Computed properties of WMoRh2 (I4/mmm)

The starting structure is a calculated one from the Alexandria database (agm003192804).

r2SCAN: meta-GGA DFT (our DFT code), gave the structure
PBEsol: plane-wave DFT (our DFT code), relaxed for itself

Computing times, on virtual CPUs of a shared AMD EPYC server
Method | k-points | One run
r2SCAN (our DFT code) | 13×13×13 | 36 s on 1 CPU
PBEsol (our DFT code) | 13×13×13 | 21 s on 1 CPU
LAK (VASP) | 13×13×13 | not given
rMS-RPBEl (VASP) | 13×13×13 | not given
HSE06 (our DFT code) | 11×11×11 | 27 s on 8 CPUs
RPA@r2SCAN (VASP) | n/a | not given
PBEsol+DMFT (w2dynamics) | 16×16×16 | not given
One run is the wall time to compute the 4-atom cell from scratch, at fixed geometry with those k-points, plus any analysis of its bands, orbitals and charges, which differs between methods. The RPA's time for a cell covers about twenty starts of its program, on the primitive cell and several k-meshes, which count as one run. DMFT's k-points and times are for primitive cells, which can have fewer atoms, and one run covers its bands and all the iterations of its loop.

The plasma energy is the unscreened one, from the bands' slopes on the Fermi surface, which was sampled on a fine grid of its own, and not on the k-mesh. It is not the plasmon's energy, which is shifted by transitions between bands. Among metals that have been measured, Drude fits to optical data mostly come within 10% of such values for simple and noble metals. They are up to about 40% lower for transition metals and their compounds, and lower still for strongly correlated ones. The mean over directions is a root mean square. Spin-orbit coupling can matter with W: in tests on metals with 5d elements, it lowered the plasma energy by 5% typically and 17% at most. The resistivity is only the part that phonons cause in a perfect, ordered crystal, by the Boltzmann equation with harmonic phonons and no thermal expansion. In tests, half of 74 compounds measured 1.1 to 2 times r2SCAN's value, or 1.2 to 2.1 times PBEsol's, in part from their defects. A quarter measured more, carbides often several times as much, and a few about a third less than was computed. Spin-orbit coupling is left out, and can matter with W: in tests with Ta, W, Re, Ir and Pt, leaving it out put the resistivity 4 to 36% low. The mean over directions is the inverse of the mean conductivity, and is near a polycrystal's value.

data_WMoRh2
_symmetry_space_group_name_H-M 'I4/mmm'
_symmetry_Int_Tables_number 139
_cell_length_a 3.864
_cell_length_b 3.864
_cell_length_c 7.797
_cell_angle_alpha 90
_cell_angle_beta 90
_cell_angle_gamma 90
loop_
_atom_site_label
_atom_site_fract_x
_atom_site_fract_y
_atom_site_fract_z
Mo1 0 0 0.5
Rh1 0 0.5 0.25
W1 0 0 0

At 0 K, r2SCAN finds no imaginary vibration in a supercell of 500 atoms. The RPA's numerical error is about 5 meV per atom in a crystal with a clear gap and 15 in one without, or at times three times that, so it doesn't resolve smaller differences. In RPA@r2SCAN (VASP), at the r2SCAN geometry, this crystal's formation energy from the elements is −0.168 eV/atom.

Property | r2SCAN | PBEsol
Formation energy (eV/atom) | −0.173 | −0.200
Volume per atom (Å³) | 14.55 | 14.34
Resistivity from phonons at 300 K (mean over directions), in μΩ cm | 7.0 | 6.6
Drude plasma energy (mean over directions), in eV | 7.17 | 7.18

It has no band gap in r2SCAN, and the states at the Fermi level are mainly Mo d, Rh d and W d. It has none in HSE06 either. Dynamical mean-field theory (PBEsol+DMFT in w2dynamics; U = 3.2 eV and J = 0.53 eV on Mo d; U = 4.5 eV and J = 0.67 eV on Rh d) describes the paramagnet at 600 K. Such results depend on U and J. The paramagnet is a Fermi liquid. It has a mass enhancement of 1.1 and no large unscreened d moment.